ScTaPt4Ga2 (P-6m2)

This crystal was built from ScZrNi4Ga2 (P-6m2) by replacing Zr by Ta, then replacing Ni by Pt.

How was it computed?
We optimised the atoms and lattice with plane-wave r2SCAN in our DFT code, keeping the symmetry. For comparison we relaxed it with the hybrid HSE06 (our DFT code), the machine-learned potential MACE-MPA-0 and the hybrid HISS (our DFT code).

Computing times, on virtual CPUs of a shared AMD EPYC server
Method | k-points | One run
r2SCAN (our DFT code) | 11×11×5 | 69 s on 1 CPU
r2SCAN (GPAW) | 11×11×5 | not given
r2SCAN (our DFT code, second run) | 11×11×5 | 40 s on 1 CPU
HSE06 (our DFT code) | 9×9×4 | 47 s on 8 CPUs
HISS (our DFT code) | 9×9×4 | 45 s on 8 CPUs
MACE-MPA-0 | n/a | under 1 s on 1 CPU
One run is the wall time to compute the 8-atom cell from scratch, at fixed geometry with those k-points, plus any analysis of its bands, orbitals and charges, which differs between methods.

HSE06 tends to make a metal's bands too wide and its moments too large, so a GGA is often nearer to measurement. HISS tends to make a metal's bands too wide and its moments too large, so a GGA is often nearer to measurement. HISS is a doubly range-separated hybrid on PBE, with exact exchange only at middle range. The density of states is a broadened average over interpolated bands, and can be 20% or more from the value at the Fermi level itself.

Where are the atoms?
Hexagonal, P-6m2 (No. 187), with a = 4.248 Å, c = 8.516 Å
Sc 1e (2/3, 1/3, 0)
Pt 2i (2/3, 1/3, 0.345), 2g (0, 0, 0.169)
Ga 2h (1/3, 2/3, 0.240)
Ta 1b (0, 0, 1/2)

What does the calculation predict?
Property | Method and value
Formation energy (eV/atom) | r2SCAN gives −0.908, HSE06 gives −1.011, MACE-MPA-0 gives −0.828
Volume per atom (Å³) | r2SCAN gives 16.63, HSE06 gives 16.60, MACE-MPA-0 gives 17.01, HISS gives 16.45
Bulk modulus (GPa) | MACE-MPA-0 gives 179
Density of states at E_F (states/eV per atom) | r2SCAN gives 0.42, HSE06 gives 0.35, HISS gives 0.31

It has no band gap in r2SCAN. It has none in HSE06 or HISS either.

What is known of its stability?
At 0 K, MACE-MPA-0 finds no imaginary vibration in a supercell of 32 atoms.